Computed properties of Ni7PdSe8 (P-3m1)

This crystal was built from PdTe (P63/mmc) by replacing Te by Se, then replacing 87.5% of the Pd by Ni in an ordered pattern.

Method
Structure relaxed by r2SCAN in the program VASP. Relaxed separately: PBEsol (VASP) and the machine-learned potential SevenNet-l3i5.

Computing times, on virtual CPUs of a shared Intel Xeon server
Method | k-points | One run
r2SCAN (VASP) | 6×5×5 | not given
r2SCAN (GPAW) | 6×5×5 | 9.7 min on 8 CPUs
PBEsol (VASP) | 6×5×5 | not given
SevenNet-l3i5 | n/a | 1.6 s on 1 CPU
PBEsol+DMFT (w2dynamics) | 6×6×6 | not given
One run is the wall time to compute the 16-atom cell from scratch, at fixed geometry with those k-points, plus any analysis of its bands, orbitals and charges, which differs between methods. DMFT's k-points and times are for primitive cells, which can have fewer atoms, and one run covers its bands and all the iterations of its loop.

The properties listed below are for a state with no moment on Ni. The density of states is a broadened average over interpolated bands, and can be 20% or more from the value at the Fermi level itself.

Structure
Trigonal, P-3m1 (No. 164), with a = 7.356 Å, c = 5.340 Å
Ni 3e (0, 1/2, 0), 1a (0, 0, 0), 3f (0, 1/2, 1/2)
Pd 1b (0, 0, 1/2)
Se 6i (0.1713, 0.3425, 0.237), 2d (2/3, 1/3, 0.262)

Properties
Property | r2SCAN | PBEsol | SevenNet-l3i5
Formation energy (eV/atom) | −0.264 | −0.285 | −0.232
Volume per atom (Å³) | 15.64 | 15.16 | 15.84
Bulk modulus (GPa) | n/a | n/a | 134
Density of states within 0.4 eV of E_F (states/eV per atom) | 0.66 | 0.68 | n/a

It has no band gap in r2SCAN, and the states at the Fermi level are mainly Ni d and Se p. Dynamical mean-field theory (PBEsol+DMFT in w2dynamics; U = 8.5 eV and J = 0.93 eV on Ni d; U = 5.1 eV and J = 0.7 eV on Pd d; a static U of 3 eV on Se p) describes the paramagnet at 600 K. Such results depend on U and J, and some true Mott insulators stay metals. The paramagnet is a Fermi liquid. It has a mass enhancement of 1.5 and no large unscreened d moment.

Stability
At 0 K, SevenNet-l3i5 finds it unstable, with imaginary vibration at the zone centre (down to 37i cm⁻¹). Its r2SCAN energy of mixing from PdSe and NiSe in the P63/mmc structure is +13 meV/atom.